Relaxed structures: Ca3YPt4

One point defect at a time was put into Ca3YPt4: Y vacancy; Ca-on-Y antisite; Pt vacancy. The perfect cell has 32 atoms. Its lattice was held, and the atoms relaxed.

A neutral Y vacancy in Ca3YPt4 (I4/mmm), 32-atom cell, relaxed in r2SCAN:
{"group": "I4/mmm", "cell": {"a": 6.93, "c": 27.846}, "sites": [["Ca", "4c", 0, 0.5, 0], ["Ca", "4e", 0, 0, 0.1047], ["Ca", "4e", 0, 0, 0.257], ["Ca", "4e", 0, 0, 0.3682], ["Ca", "8g", 0, 0.5, 0.1245], ["Pt", "16m", 0.2236, 0.2236, 0.1889], ["Pt", "16m", 0.2255, 0.2255, 0.4359], ["Y", "2b", 0, 0, 0.5], ["Y", "4d", 0, 0.5, 0.25]]}

A neutral Y vacancy in Ca3YPt4 (I4/mmm), 32-atom cell, relaxed in PBEsol:
{"group": "I4/mmm", "cell": {"a": 6.856, "c": 27.628}, "sites": [["Ca", "4c", 0, 0.5, 0], ["Ca", "4e", 0, 0, 0.1054], ["Ca", "4e", 0, 0, 0.2581], ["Ca", "4e", 0, 0, 0.3684], ["Ca", "8g", 0, 0.5, 0.1248], ["Pt", "16m", 0.2222, 0.2222, 0.189], ["Pt", "16m", 0.2259, 0.2259, 0.4362], ["Y", "2b", 0, 0, 0.5], ["Y", "4d", 0, 0.5, 0.25]]}

A neutral Ca-on-Y antisite in Ca3YPt4 (I4/mmm), 32-atom cell, relaxed in r2SCAN:
{"group": "I4/mmm", "cell": {"a": 6.93, "c": 27.846}, "sites": [["Ca", "2a", 0, 0, 0], ["Ca", "4c", 0, 0.5, 0], ["Ca", "4e", 0, 0, 0.1237], ["Ca", "4e", 0, 0, 0.2513], ["Ca", "4e", 0, 0, 0.3724], ["Ca", "8g", 0, 0.5, 0.1235], ["Pt", "16m", 0.2423, 0.2423, 0.4388], ["Pt", "16m", 0.2448, 0.2448, 0.19], ["Y", "2b", 0, 0, 0.5], ["Y", "4d", 0, 0.5, 0.25]]}

A neutral Ca-on-Y antisite in Ca3YPt4 (I4/mmm), 32-atom cell, relaxed in PBEsol:
{"group": "I4/mmm", "cell": {"a": 6.856, "c": 27.628}, "sites": [["Ca", "2a", 0, 0, 0], ["Ca", "4c", 0, 0.5, 0], ["Ca", "4e", 0, 0, 0.1236], ["Ca", "4e", 0, 0, 0.2515], ["Ca", "4e", 0, 0, 0.3723], ["Ca", "8g", 0, 0.5, 0.1237], ["Pt", "16m", 0.242, 0.242, 0.4388], ["Pt", "16m", 0.2444, 0.2444, 0.1901], ["Y", "2b", 0, 0, 0.5], ["Y", "4d", 0, 0.5, 0.25]]}

A neutral Pt vacancy in Ca3YPt4 (I4/mmm), 32-atom cell, relaxed in r2SCAN:
31
Lattice="-4.9004 4.9004 0 -4.9004 -4.9004 0 0 4.9004 13.923" pbc="T T T"
Ca -4.9 0 0.001
Ca -0.001 0 0.001
Y -7.351 2.45 0.005
Y -2.45 2.451 0.005
Pt -4.9 -2.45 1.669
Pt -7.351 0 1.664
Pt -2.45 0 1.677
Pt -4.9 2.45 1.669
Ca -4.901 0 3.424
Ca -4.9 4.9 3.424
Ca -2.45 2.45 3.518
Ca -7.351 2.45 3.518
Pt -4.9 -2.45 5.283
Pt -7.351 0 5.289
Pt -2.45 0 5.307
Pt -4.9 2.45 5.283
Y -4.965 0 6.92
Y -4.835 4.9 6.92
Ca -2.45 2.418 6.963
Ca -7.351 2.483 6.963
Pt -4.9 2.45 8.628
Pt -2.45 4.9 8.63
Pt -4.9 7.351 8.628
Ca -7.351 2.441 10.431
Ca -2.45 2.459 10.431
Ca -4.926 0 10.502
Ca -4.875 4.9 10.502
Pt -4.9 2.45 12.258
Pt -7.351 4.9 12.254
Pt -2.45 4.9 12.261
Pt -4.9 7.351 12.258

A neutral Pt vacancy in Ca3YPt4 (I4/mmm), 32-atom cell, relaxed in PBEsol:
31
Lattice="-4.8482 4.8482 0 -4.8482 -4.8482 0 0 4.8482 13.8141" pbc="T T T"
Y -2.424 -2.422 0.005
Ca -4.846 0 0.002
Ca -0.002 0 0.002
Y -2.424 2.422 0.005
Pt -7.272 0 1.647
Pt -4.848 -2.424 1.655
Pt -2.424 0 1.666
Pt -4.848 2.424 1.655
Ca -4.851 0 3.402
Ca -4.846 4.848 3.402
Ca -7.272 2.421 3.486
Ca -2.424 2.427 3.486
Pt -4.848 -2.424 5.246
Pt -2.424 0 5.247
Pt -4.848 2.424 5.246
Pt -7.272 0 5.257
Y -4.907 0 6.868
Ca -2.424 2.388 6.911
Ca -7.272 2.46 6.911
Y -4.79 4.848 6.868
Pt -4.848 2.424 8.56
Pt -2.424 4.848 8.561
Pt -4.848 7.272 8.56
Ca -4.87 0 10.415
Ca -7.272 2.418 10.352
Ca -2.424 2.43 10.352
Ca -4.827 4.848 10.415
Pt -4.848 2.424 12.159
Pt -7.272 4.848 12.173
Pt -2.424 4.848 12.159
Pt -4.848 7.272 12.159
